Cubic LaCr7O12 from first principles

This crystal was modelled from LaMn7O12 (C2/m) by replacing Mn by Cr.

How was it computed?
PBEsol: plane-wave DFT (VASP), gave the structure
MACE-MPA-0: machine-learned potential, relaxed for itself

Computing times, on virtual CPUs of a shared Intel Xeon server
Method | k-points | One run
PBEsol (VASP) | 6×6×6 | 3.1 min on 12 CPUs
r2SCAN (VASP) | 6×6×6 | 6.3 min on 8 CPUs
HSE06 (VASP) | 3×3×3 | 71 min on 16 CPUs
MACE-MPA-0 | n/a | under 1 s on 1 CPU
One run is the wall time to compute the 20-atom cell from scratch, at fixed geometry with those k-points, plus any analysis of its bands, orbitals and charges, which differs between methods.

A machine-learned potential finds that this structure, once disturbed, distorts and gains at least 20 meV per atom. PBEsol often misses the gap of magnetic compounds like this one. The spins were started parallel, and another order may lie lower.

What does the calculation predict?
Property | Method and value
Formation energy (eV/atom) | PBEsol gives −2.115
Spin moment per atom (μB) | PBEsol gives 1.05
Volume per atom (Å³) | PBEsol gives 9.93, MACE-MPA-0 gives 10.59
Bulk modulus (GPa) | MACE-MPA-0 gives 205

It has no band gap in PBEsol, and the states at the Fermi level are mainly Cr d. PBEsol+DMFT in the program w2dynamics has no result, as it moved more charge than its fixed density allows.

What is known of its stability?
At 0 K, MACE-MPA-0 finds it unstable, with imaginary vibration at the zone centre (down to 70i cm⁻¹).

Where are the atoms?
The crystal is cubic (Im-3). Its primitive cell in POSCAR format:
LaCr7O12
1.0
5.1982 -3.6757 -0.0004
5.1982 3.6757 -0.0004
-5.1978 0 5.1986
O Cr La
12 7 1
Direct
0.1798 0.1798 0.8725
0.8202 0.8202 0.1275
0.1798 0.1798 0.4871
0.8202 0.8202 0.5129
0.6927 0.3073 0.8202
0.3073 0.6927 0.1798
0.6927 0.3073 0.1798
0.3073 0.6927 0.8202
0.8725 0.5129 0.6927
0.1275 0.4871 0.3073
0.4871 0.1275 0.3073
0.5129 0.8725 0.6927
0.5 0.5 0
0 0 0.5
0.5 0.5 0.5
0 0.5 0
0.5 0 0
0 0.5 0.5
0.5 0 0.5
0 0 0